Relaxed structures: Ag3In

Films of Ag3In were cut with (0001) or (10-10) faces. Each has the bulk's composition, and bare surfaces. The in-plane lattice was held at the bulk's, and all atoms relaxed.

Ag3In (P63/mmc), relaxed in r2SCAN+D3(BJ)+SOC:
{"group": "P6_3/mmc", "cell": {"a": 5.884, "c": 4.771}, "sites": [["Ag", "6h", 0.165, 0.3299, 0.75], ["In", "2c", "1/3", "2/3", 0.25]]}

The (0001) surface of Ag3In (P63/mmc), 9.5 Å film, relaxed in r2SCAN:
16
Lattice="5.9339 0 0 -2.9669 5.1389 0 0 0 20.1138" pbc="T T F"
In 2.967 1.713 6.226
Ag 0 1.705 6.451
Ag -1.491 4.287 6.451
Ag 1.491 4.287 6.451
Ag 1.473 0.851 8.84
Ag 4.46 0.851 8.84
Ag 2.967 3.438 8.84
In 0 3.426 8.875
In 2.967 1.713 11.239
Ag 0 1.701 11.274
Ag -1.493 4.288 11.274
Ag 1.494 4.288 11.274
Ag 1.476 0.852 13.663
Ag 4.458 0.852 13.663
Ag 2.967 3.434 13.663
In 0 3.426 13.888

The (0001) surface of Ag3In (P63/mmc), 9.5 Å film, relaxed in PBEsol:
16
Lattice="5.8654 0 0 -2.9327 5.0796 0 0 0 20.1138" pbc="T T F"
In 2.933 1.693 6.286
Ag 0 1.687 6.492
Ag -1.472 4.236 6.492
Ag 1.472 4.236 6.492
Ag 1.456 0.841 8.855
Ag 4.409 0.841 8.855
In 0 3.386 8.885
Ag 2.933 3.398 8.855
In 2.933 1.693 11.229
Ag 0 1.681 11.259
Ag -1.477 4.239 11.259
Ag 1.477 4.239 11.259
Ag 1.461 0.843 13.622
Ag 4.405 0.843 13.622
Ag 2.933 3.393 13.622
In 0 3.386 13.828

The (0001) surface of Ag3In (P63/mmc), 9.5 Å film, relaxed in r2SCAN+D3(BJ)+SOC:
16
Lattice="5.8839 0 0 -2.9419 5.0956 0 0 0 20.1138" pbc="T T F"
In 2.942 1.699 6.235
Ag 0 1.691 6.459
Ag -1.477 4.25 6.459
Ag 1.477 4.25 6.459
Ag 1.463 0.844 8.847
Ag 4.421 0.844 8.847
Ag 2.942 3.407 8.847
In 0 3.397 8.876
In 2.942 1.699 11.238
Ag 0 1.689 11.267
Ag -1.479 4.251 11.267
Ag 1.479 4.251 11.267
Ag 1.464 0.846 13.655
Ag 4.419 0.846 13.655
Ag 2.942 3.405 13.655
In 0 3.397 13.878

The (10-10) surface of Ag3In (P63/mmc), 10.2 Å film, relaxed in r2SCAN:
16
Lattice="5.9339 0 0 0 4.8103 0 0 0 21.4784" pbc="T T F"
In 0 1.203 6.507
Ag 2.967 1.203 6.637
Ag 1.493 3.608 7.258
Ag 4.441 3.608 7.258
Ag 1.49 1.203 9.091
Ag 4.444 1.203 9.091
In 0 3.608 9.837
Ag 2.967 3.608 9.807
In 2.967 1.203 11.641
Ag 0 1.203 11.672
Ag 1.477 3.608 12.387
Ag 4.457 3.608 12.387
Ag 1.474 1.203 14.221
Ag 4.46 1.203 14.221
Ag 0 3.608 14.841
In 2.967 3.608 14.971

The (10-10) surface of Ag3In (P63/mmc), 10.2 Å film, relaxed in PBEsol:
16
Lattice="5.8654 0 0 0 4.7591 0 0 0 21.4784" pbc="T T F"
In 0 1.19 6.552
Ag 2.933 1.19 6.676
Ag 1.482 3.569 7.301
Ag 4.384 3.569 7.301
Ag 1.476 1.19 9.105
Ag 4.389 1.19 9.105
In 0 3.569 9.845
Ag 2.933 3.569 9.832
Ag 0 1.19 11.647
In 2.933 1.19 11.633
Ag 1.457 3.569 12.374
Ag 4.409 3.569 12.374
Ag 1.451 1.19 14.178
Ag 4.414 1.19 14.178
Ag 0 3.569 14.802
In 2.933 3.569 14.927

The (10-10) surface of Ag3In (P63/mmc), 10.2 Å film, relaxed in r2SCAN+D3(BJ)+SOC:
16
Lattice="5.8839 0 0 0 4.7708 0 0 0 21.4784" pbc="T T F"
In 0 1.193 6.504
Ag 2.942 1.193 6.633
Ag 1.479 3.578 7.28
Ag 4.404 3.578 7.28
Ag 1.478 1.193 9.089
Ag 4.406 1.193 9.089
In 0 3.578 9.849
Ag 2.942 3.578 9.823
In 2.942 1.193 11.63
Ag 0 1.193 11.655
Ag 1.464 3.578 12.39
Ag 4.42 3.578 12.39
Ag 1.462 1.193 14.199
Ag 4.421 1.193 14.199
Ag 0 3.578 14.846
In 2.942 3.578 14.974
